Relaxed structures: LaPd7

One point defect at a time was put into LaPd7: La vacancy; Pd-on-La antisite; La interstitial. The perfect cell has 32 atoms. Its lattice was held, and the atoms relaxed.

A neutral La vacancy in LaPd7 (Fm-3m), 32-atom cell, relaxed in r2SCAN:
{"group": "Pm-3m", "cell": {"a": 8.098}, "sites": [["La", "3c", 0, 0.5, 0.5], ["Pd", "1b", 0.5, 0.5, 0.5], ["Pd", "3d", 0, 0, 0.5], ["Pd", "12i", 0, 0.2391, 0.2391], ["Pd", "12j", 0.2473, 0.2473, 0.5]]}

A neutral La vacancy in LaPd7 (Fm-3m), 32-atom cell, relaxed in PBEsol:
{"group": "Pm-3m", "cell": {"a": 8.015}, "sites": [["La", "3c", 0, 0.5, 0.5], ["Pd", "1b", 0.5, 0.5, 0.5], ["Pd", "3d", 0, 0, 0.5], ["Pd", "12i", 0, 0.2397, 0.2397], ["Pd", "12j", 0.2474, 0.2474, 0.5]]}

A neutral Pd-on-La antisite in LaPd7 (Fm-3m), 32-atom cell, relaxed in r2SCAN:
{"group": "Pm-3m", "cell": {"a": 8.098}, "sites": [["La", "3c", 0, 0.5, 0.5], ["Pd", "1a", 0, 0, 0], ["Pd", "1b", 0.5, 0.5, 0.5], ["Pd", "3d", 0, 0, 0.5], ["Pd", "12i", 0, 0.2434, 0.2434], ["Pd", "12j", 0.2482, 0.2482, 0.5]]}

A neutral Pd-on-La antisite in LaPd7 (Fm-3m), 32-atom cell, relaxed in PBEsol:
{"group": "Pm-3m", "cell": {"a": 8.015}, "sites": [["La", "3c", 0, 0.5, 0.5], ["Pd", "1a", 0, 0, 0], ["Pd", "1b", 0.5, 0.5, 0.5], ["Pd", "3d", 0, 0, 0.5], ["Pd", "12i", 0, 0.2435, 0.2435], ["Pd", "12j", 0.2482, 0.2482, 0.5]]}

A neutral La interstitial in LaPd7 (Fm-3m), 32-atom cell, relaxed in r2SCAN:
{"group": "P4mm", "cell": {"a": 8.098, "c": 8.098}, "sites": [["La", "1a", 0, 0, 0.0032], ["La", "1b", 0.5, 0.5, 0.0261], ["La", "1b", 0.5, 0.5, 0.6472], ["La", "2c", 0, 0.5, 0.5045], ["Pd", "1a", 0, 0, 0.5054], ["Pd", "1b", 0.5, 0.5, 0.3616], ["Pd", "2c", 0, 0.5, 0.0116], ["Pd", "4d", 0.2482, 0.2482, 0.0082], ["Pd", "4d", 0.251, 0.251, 0.5025], ["Pd", "4e", 0, 0.2405, 0.2588], ["Pd", "4e", 0, 0.2419, 0.7504], ["Pd", "4f", 0.2134, 0.5, 0.2435], ["Pd", "4f", 0.2144, 0.5, 0.7803]]}

A neutral La interstitial in LaPd7 (Fm-3m), 32-atom cell, relaxed in PBEsol:
{"group": "P4mm", "cell": {"a": 8.015, "c": 8.015}, "sites": [["La", "1a", 0, 0, 0.0033], ["La", "1b", 0.5, 0.5, 0.0252], ["La", "1b", 0.5, 0.5, 0.649], ["La", "2c", 0, 0.5, 0.5049], ["Pd", "1a", 0, 0, 0.5051], ["Pd", "1b", 0.5, 0.5, 0.3622], ["Pd", "2c", 0, 0.5, 0.0115], ["Pd", "4d", 0.248, 0.248, 0.0081], ["Pd", "4d", 0.252, 0.252, 0.5027], ["Pd", "4e", 0, 0.2405, 0.259], ["Pd", "4e", 0, 0.2417, 0.7503], ["Pd", "4f", 0.2136, 0.5, 0.2436], ["Pd", "4f", 0.2141, 0.5, 0.7794]]}
